Orthorhombic HfTaW6S12Se4 from first principles

HfTaW6S12Se4 was derived from NbW3S6Se2 (P-6m2; itself made from WS2 by substitution) by replacing 50% of the Nb by Ta in an ordered pattern, then replacing Nb by Hf.

How was it computed?
rVV10: plane-wave DFT, gave the structure

Computing times, on virtual CPUs of a shared AMD EPYC server
Method | k-points | One run
rVV10 | 9×9×9 | 3.8 min on 12 CPUs
r2SCAN+D3(BJ) | 9×9×9 | 4.5 min on 6 CPUs
One run is the wall time to compute the 24-atom cell from scratch, at fixed geometry with those k-points, plus any analysis of its bands, orbitals and charges, which differs between methods.

The formation energy's elemental references include the S8 molecule. The density of states is a broadened average over interpolated bands, and can be 20% or more from the value at the Fermi level itself. The geometry comes from the rVV10 functional, which tends to make lattice constants too large, by up to about 3%.

Where are the atoms?
data_HfTaW6S12Se4
_symmetry_space_group_name_H-M 'Imm2'
_symmetry_Int_Tables_number 44
_cell_length_a 3.296
_cell_length_b 50.582
_cell_length_c 5.705
_cell_angle_alpha 90
_cell_angle_beta 90
_cell_angle_gamma 90
loop_
_atom_site_label
_atom_site_fract_x
_atom_site_fract_y
_atom_site_fract_z
S1 0 0.2808 0.6668
S2 0 0.2192 0.6668
S3 0 0.0972 0.3332
S4 0 0.4028 0.3334
S5 0 0.1588 0.3333
S6 0 0.3412 0.3333
Se1 0 0.4652 0.671
Se2 0 0.0364 0.6627
Ta1 0 0 0.3381
Hf1 0 0.5 0.3273
W1 0 0.372 0.6667
W2 0 0.128 0.6667
W3 0 0.25 0.3334

What does the calculation predict?
Property | rVV10
Formation energy (eV/atom) | −0.829
Volume per atom (Å³) | 19.82
Density of states within 0.4 eV of E_F (states/eV per atom) | 0.20

It has no band gap in rVV10, and the states at the Fermi level are mainly Se p and Ta d.